Relaxed structures: TaNbO5

A uniaxial stress strained TaNbO5 along [001]. Positive strain is tensile. Indices refer to the conventional cell of the ordered crystal (Pm). The atoms and the rest of the lattice relaxed, so that the only stress is the imposed one.

TaNbO5 (Pm), -1% uniaxial strain along [001], relaxed in PBEsol (VASP):
{"group": "Pm", "cell": {"a": 3.848, "b": 3.854, "c": 6.705, "beta": 104.73}, "sites": [["Nb", "1a", 0.6469, 0, 0.7876], ["O", "1a", 0.1948, 0, 0.8707], ["O", "1a", 0.4941, 0, 0.5001], ["O", "1a", 0.8077, 0, 0.1313], ["O", "1b", 0.3314, 0.5, 0.2062], ["O", "1b", 0.6819, 0.5, 0.8014], ["Ta", "1a", 0.3433, 0, 0.2026]]}

TaNbO5 (Pm), +1% uniaxial strain along [001], relaxed in PBEsol (VASP):
{"group": "Pm", "cell": {"a": 3.837, "b": 3.854, "c": 6.76, "beta": 105.21}, "sites": [["Nb", "1a", 0.143, 0, 0.7865], ["O", "1a", 0.3101, 0, 0.1304], ["O", "1a", 0.6924, 0, 0.8715], ["O", "1a", 0.9927, 0, 0.5], ["O", "1b", 0.1754, 0.5, 0.8011], ["O", "1b", 0.8404, 0.5, 0.2073], ["Ta", "1a", 0.8459, 0, 0.2032]]}

TaNbO5 (Pm), +2% uniaxial strain along [001], relaxed in PBEsol (VASP):
{"group": "Pm", "cell": {"a": 3.83, "b": 3.85, "c": 6.744, "beta": 103.86}, "sites": [["Nb", "1a", 0.1481, 0, 0.7854], ["O", "1a", 0.3043, 0, 0.1292], ["O", "1a", 0.6986, 0, 0.873], ["O", "1a", 0.9949, 0, 0.5001], ["O", "1b", 0.1879, 0.5, 0.7985], ["O", "1b", 0.8241, 0.5, 0.2098], ["Ta", "1a", 0.8421, 0, 0.204]]}

TaNbO5 (Pm), +2% uniaxial strain along [001], other dimensions held, relaxed in PBEsol (VASP):
{"group": "Pm", "cell": {"a": 3.846, "b": 3.856, "c": 6.897, "beta": 105.98}, "sites": [["Nb", "1a", 0.1499, 0, 0.7833], ["O", "1a", 0.0139, 0, 0.4999], ["O", "1a", 0.3132, 0, 0.1295], ["O", "1a", 0.6855, 0, 0.8732], ["O", "1b", 0.1387, 0.5, 0.8003], ["O", "1b", 0.8439, 0.5, 0.2104], ["Ta", "1a", 0.8549, 0, 0.2033]]}
